NbCrC (P3m1)

The starting structure is that of Nb2C (P-3m1), with 1/2 of the Nb replaced by Cr in one ordered arrangement.

Structure relaxed by PBEsol in the program VASP. Relaxed separately: the machine-learned potential SevenNet-l3i5.

Computing times, on virtual CPUs of a shared server
Method | k-points | One run
PBEsol (VASP) | 13×13×8 | not given
r2SCAN (GPAW) | 13×13×8 | 3.4 min on 2 CPUs
SevenNet-l3i5 | n/a | under 1 s on 1 CPU
One run is the wall time to compute the 3-atom cell from scratch, at fixed geometry with those k-points, plus any analysis of its bands, orbitals and charges, which differs between methods.

The properties listed below are for a state with no moment on Cr. The formation energy's elemental references include diamond-cubic C. The plasma energy is the unscreened one, from the bands' slopes on the Fermi surface, which was sampled on a fine grid of its own, and not on the k-mesh. It is not the plasmon's energy, which is shifted by transitions between bands. Among metals that have been measured, Drude fits to optical data mostly come within 10% of such values for simple and noble metals. They are up to about 40% lower for transition metals and their compounds, and lower still for strongly correlated ones. The mean over directions is a root mean square. The product ρλ of resistivity and mean free path follows from the Fermi surface alone, which was sampled on a fine grid of its own, and not on the k-mesh. It assumes one mean free path λ for all electrons, and gives neither ρ nor λ by itself. The smaller it is, the less resistivity a thin film's or wire's surfaces add. As a guide to real films it is rough: among metals that have been measured, fits to resistivity against thickness match it for some, and are larger for most, at times tenfold. The mean over directions is a harmonic one.

data_NbCrC
_symmetry_space_group_name_H-M 'P3m1'
_symmetry_Int_Tables_number 156
_cell_length_a 2.987
_cell_length_b 2.987
_cell_length_c 4.533
_cell_angle_alpha 90
_cell_angle_beta 90
_cell_angle_gamma 120
loop_
_atom_site_label
_atom_site_fract_x
_atom_site_fract_y
_atom_site_fract_z
C1 0 0 0.974
Cr1 0.6667 0.3333 0.7649
Nb1 0.3333 0.6667 0.2612

Formation energy (eV/atom): PBEsol gives −0.276, SevenNet-l3i5 gives −0.153
Volume per atom (Å³): PBEsol gives 11.67, SevenNet-l3i5 gives 12.29
Drude plasma energy (mean over directions), in eV: PBEsol gives 4.13
Resistivity times mean free path, ρλ (mean over directions), in 10⁻¹⁶ Ω m²: PBEsol gives 12.1

It has no band gap in PBEsol, and the states at the Fermi level are mainly Cr d and Nb d.

At 0 K, PBEsol finds no imaginary vibration at the zone centre.